CdNi2AuN (P4/mmm)

This crystal was modelled from MgNi2AuN (P4/mmm) by replacing Mg by Cd.

Structure relaxed by r2SCAN in our DFT code. Relaxed separately: the hybrid HSE06 (our DFT code).

Computing times, on virtual CPUs of a shared AMD EPYC server
Method | k-points | One run
r2SCAN (our DFT code) | 10×10×9 | 47 s on 1 CPU
r2SCAN+rVV10 (VASP) | 10×10×9 | not given
HSE06 (our DFT code) | 8×8×7 | 43 s on 4 CPUs
PBEsol+DMFT (w2dynamics) | 14×14×12 | not given
One run is the wall time to compute the 5-atom cell from scratch, at fixed geometry with those k-points, plus any analysis of its bands, orbitals and charges, which differs between methods. DMFT's k-points and times are for primitive cells, which can have fewer atoms, and one run covers its bands and all the iterations of its loop.

A machine-learned potential finds that this structure, once disturbed, distorts and gains at least 79 meV per atom. The properties listed below are for a state with no moment on Ni. The plasma energy is the unscreened one, from the bands' slopes on the Fermi surface, which was sampled on a fine grid of its own, and not on the k-mesh. It is not the plasmon's energy, which is shifted by transitions between bands. Among metals that have been measured, Drude fits to optical data mostly come within 10% of such values for simple and noble metals. They are up to about 40% lower for transition metals and their compounds, and lower still for strongly correlated ones. The mean over directions is a root mean square. Spin-orbit coupling can matter with Au: in tests on metals with 5d elements, it lowered the plasma energy by 5% typically and 17% at most. The product ρλ of resistivity and mean free path follows from the Fermi surface alone, which was sampled on a fine grid of its own, and not on the k-mesh. It assumes one mean free path λ for all electrons, and gives neither ρ nor λ by itself. The smaller it is, the less resistivity a thin film's or wire's surfaces add. As a guide to real films it is rough: among metals that have been measured, fits to resistivity against thickness match it for some, and are larger for most, at times tenfold. The mean over directions is a harmonic one. Spin-orbit coupling can matter with Au: in tests on W and Pt, it raised ρλ by 10 to 25%. HSE06 tends to make a metal's bands too wide and its moments too large, so a GGA is often nearer to measurement.

The crystal is tetragonal (P4/mmm). Its primitive cell in POSCAR format:
CdNi2AuN
1.0
3.8179 0 0
0 3.8179 0
0 0 4.5122
N Cd Ni Au
1 1 2 1
Direct
0 0 0.5
0 0 0
0 0.5 0.5
0.5 0 0.5
0.5 0.5 0

Formation energy (eV/atom): r2SCAN gives 0.152, HSE06 gives 0.163
Volume per atom (Å³): r2SCAN gives 13.15, HSE06 gives 13.04
Drude plasma energy (mean over directions), in eV: r2SCAN gives 3.59
Resistivity times mean free path, ρλ (mean over directions), in 10⁻¹⁶ Ω m²: r2SCAN gives 12.4

It has no band gap in r2SCAN, and the states at the Fermi level are mainly Ni d. It has none in HSE06 either. Dynamical mean-field theory (PBEsol+DMFT in w2dynamics; U = 8.9 eV and J = 0.93 eV on Ni d; a static U of 6 eV on N p) describes the paramagnet at 600 K. Such results depend on U and J, and some true Mott insulators stay metals. The paramagnet is a Fermi liquid. It has a mass enhancement of 1.5 and no large unscreened d moment.

At 0 K, r2SCAN finds a vibration that is very soft or unstable, though PBEsol in our DFT code finds no imaginary vibration at the zone centre. In r2SCAN it is unstable against its elements.